Relaxed structures: Co5Pt6Ni

One point defect at a time was put into Co5Pt6Ni: Ni-on-Co antisite (site 2 of 3); Pt vacancy (next to 6 Co, 2 Ni and 4 Pt); Pt vacancy (next to 7 Co, 1 Ni and 4 Pt). The perfect cell has 36 atoms. Its lattice was held, and the atoms relaxed.

Co5Pt6Ni (Immm), spin-polarized, relaxed in r2SCAN:
{"group": "Immm", "cell": {"a": 3.816, "b": 7.354, "c": 11.427}, "sites": [["Co", "2a", 0, 0, 0], ["Co", "4i", 0, 0, 0.3308], ["Co", "4j", 0, 0.5, 0.3335], ["Ni", "2d", 0, 0.5, 0], ["Pt", "4h", 0, 0.2484, 0.5], ["Pt", "8l", 0, 0.2508, 0.1666]]}

A neutral Ni-on-Co antisite (site 2 of 3) in Co5Pt6Ni (Immm), 36-atom cell, spin-polarized, relaxed in r2SCAN:
{"group": "Imm2", "cell": {"a": 7.354, "b": 11.449, "c": 11.427}, "sites": [["Co", "2a", 0, 0, 0.1662], ["Co", "2a", 0, 0, 0.835], ["Co", "2b", 0, 0.5, 0.3308], ["Co", "2b", 0, 0.5, 0.9979], ["Co", "4d", 0, 0.1655, 0.6717], ["Co", "4d", 0, 0.1664, 0.3296], ["Co", "4d", 0, 0.1667, 0.9987], ["Co", "4d", 0, 0.3303, 0.1654], ["Co", "4d", 0, 0.3323, 0.8362], ["Ni", "2a", 0, 0, 0.4987], ["Ni", "2b", 0, 0.5, 0.6699], ["Ni", "4d", 0, 0.3331, 0.4991], ["Pt", "4c", 0.2473, 0.5, 0.5007], ["Pt", "4c", 0.2492, 0.5, 0.1659], ["Pt", "4c", 0.2494, 0, 0.3334], ["Pt", "8e", 0.2469, 0.3338, 0.6661], ["Pt", "8e", 0.2469, 0.1667, 0.5007], ["Pt", "8e", 0.2476, 0.3334, 0.3333]]}

A neutral Ni-on-Co antisite (site 2 of 3) in Co5Pt6Ni (Immm), 36-atom cell, spin-polarized, relaxed in PBEsol:
{"group": "Imm2", "cell": {"a": 7.295, "b": 11.294, "c": 11.299}, "sites": [["Co", "2a", 0, 0, 0.331], ["Co", "2a", 0, 0, 0.9998], ["Co", "2b", 0, 0.5, 0.1689], ["Co", "2b", 0, 0.5, 0.8332], ["Co", "4d", 0, 0.1678, 0.1677], ["Co", "4d", 0, 0.168, 0.8336], ["Co", "4d", 0, 0.3322, 0.999], ["Co", "4d", 0, 0.333, 0.6697], ["Co", "4d", 0, 0.3335, 0.3307], ["Ni", "2a", 0, 0, 0.6679], ["Ni", "2b", 0, 0.5, 0.4989], ["Ni", "4d", 0, 0.1668, 0.4996], ["Pt", "4c", 0.2487, 0, 0.8333], ["Pt", "4c", 0.2487, 0.5, 0.0001], ["Pt", "4c", 0.2497, 0, 0.1665], ["Pt", "8e", 0.2494, 0.3332, 0.1666], ["Pt", "8e", 0.2494, 0.3334, 0.5001], ["Pt", "8e", 0.2499, 0.1665, 0.3333]]}

A neutral Pt vacancy (next to 6 Co, 2 Ni and 4 Pt) in Co5Pt6Ni (Immm), 36-atom cell, spin-polarized, relaxed in r2SCAN:
{"group": "Imm2", "cell": {"a": 11.427, "b": 11.449, "c": 7.354}, "sites": [["Co", "2a", 0, 0, 0.9995], ["Co", "4c", 0.1622, 0.5, 0.005], ["Co", "4c", 0.1641, 0.5, 0.4933], ["Co", "4d", 0, 0.3374, 0.0046], ["Co", "8e", 0.1678, 0.1694, 0.5], ["Co", "8e", 0.17, 0.1661, 0.0001], ["Ni", "2a", 0, 0, 0.5005], ["Ni", "4d", 0, 0.3376, 0.4961], ["Pt", "2b", 0, 0.5, 0.7483], ["Pt", "4c", 0.1661, 0, 0.2514], ["Pt", "4c", 0.1671, 0, 0.7479], ["Pt", "4d", 0, 0.1672, 0.7518], ["Pt", "4d", 0, 0.1684, 0.2502], ["Pt", "8e", 0.1635, 0.3372, 0.2485], ["Pt", "8e", 0.1669, 0.334, 0.7517]]}

A neutral Pt vacancy (next to 6 Co, 2 Ni and 4 Pt) in Co5Pt6Ni (Immm), 36-atom cell, spin-polarized, relaxed in PBEsol:
{"group": "Imm2", "cell": {"a": 11.294, "b": 11.299, "c": 7.295}, "sites": [["Co", "2a", 0, 0, 0.0001], ["Co", "4c", 0.1634, 0.5, 0.4969], ["Co", "4d", 0, 0.3327, 0.0026], ["Co", "4d", 0, 0.3369, 0.4967], ["Co", "8e", 0.1669, 0.1688, 0], ["Co", "8e", 0.168, 0.1693, 0.4999], ["Ni", "2a", 0, 0, 0.4999], ["Ni", "4c", 0.1634, 0.5, 0.0035], ["Pt", "2b", 0, 0.5, 0.7512], ["Pt", "4c", 0.1672, 0, 0.2486], ["Pt", "4c", 0.1678, 0, 0.75], ["Pt", "4d", 0, 0.1679, 0.75], ["Pt", "4d", 0, 0.1681, 0.2505], ["Pt", "8e", 0.1621, 0.338, 0.251], ["Pt", "8e", 0.1676, 0.3326, 0.7495]]}

A neutral Pt vacancy (next to 7 Co, 1 Ni and 4 Pt) in Co5Pt6Ni (Immm), 36-atom cell, spin-polarized, relaxed in r2SCAN:
35
Lattice="0 -7.3537 0 5.7243 3.6769 5.7134 -5.7243 3.6769 5.7134" pbc="T T T"
Pt -0.013 -5.522 1.912
Co 1.908 -3.677 1.95
Pt -0.002 -1.839 1.909
Co 1.908 0.007 1.918
Co -0.049 -3.675 3.814
Pt -1.923 -1.825 3.8
Pt 1.908 -1.822 3.828
Co -0.031 0.002 3.814
Pt -1.962 1.821 3.771
Pt 1.908 1.844 3.811
Co -1.94 -3.677 5.678
Co 1.908 -3.64 5.734
Pt -3.816 -1.805 5.735
Pt 0.027 -1.846 5.747
Pt 3.789 -1.846 5.747
Ni -1.867 -0.002 5.706
Ni 5.684 -0.002 5.706
Pt -3.816 1.796 5.726
Pt -0.004 1.856 5.712
Pt 3.82 1.856 5.712
Ni 1.908 -0.033 5.771
Pt -1.895 -1.845 7.625
Co 0.065 -0.053 7.629
Co 3.751 -0.053 7.629
Pt -1.906 1.838 7.622
Pt 1.908 1.844 7.599
Co 0.049 3.716 7.618
Co 3.767 3.716 7.618
Co 1.908 3.719 9.438
Co -1.859 0.002 9.527
Co 1.908 -0.039 9.487
Pt 0.015 1.852 9.513
Co -1.877 3.679 9.527
Pt 0.054 5.498 9.484
Co 0.032 0 11.392

A neutral Pt vacancy (next to 7 Co, 1 Ni and 4 Pt) in Co5Pt6Ni (Immm), 36-atom cell, spin-polarized, relaxed in PBEsol:
35
Lattice="0 -7.2951 0 5.6469 3.6475 5.6496 -5.6469 3.6475 5.6496" pbc="T T T"
Pt -0.015 -5.478 1.886
Co 1.882 -3.647 1.912
Pt -0.014 -1.822 1.883
Co 1.882 0.001 1.899
Co 0.005 0 3.746
Pt -1.937 1.818 3.718
Co -0.015 -3.647 3.762
Pt -1.874 -1.824 3.775
Pt 1.882 -1.831 3.782
Pt 1.882 1.842 3.772
Co -1.878 -3.647 5.639
Pt -3.765 -1.82 5.638
Ni -1.874 -0.001 5.644
Ni 5.639 -0.001 5.644
Pt -3.765 1.827 5.639
Pt -0.005 1.823 5.641
Pt 3.77 1.823 5.641
Pt 0.053 -1.819 5.706
Pt 3.711 -1.819 5.706
Ni 1.882 -0.021 5.683
Co 1.882 3.673 5.694
Pt -1.867 -1.83 7.535
Pt -1.868 1.825 7.533
Pt 1.882 1.82 7.534
Co 0.046 3.673 7.537
Co 3.719 3.673 7.537
Co 0.041 -0.032 7.563
Co 3.723 -0.032 7.563
Co 1.882 3.685 9.33
Co -1.867 0 9.412
Co 1.882 -0.028 9.369
Pt -0.009 1.823 9.424
Co -1.887 3.648 9.395
Pt 0.055 5.466 9.367
Co -0.005 0 11.289
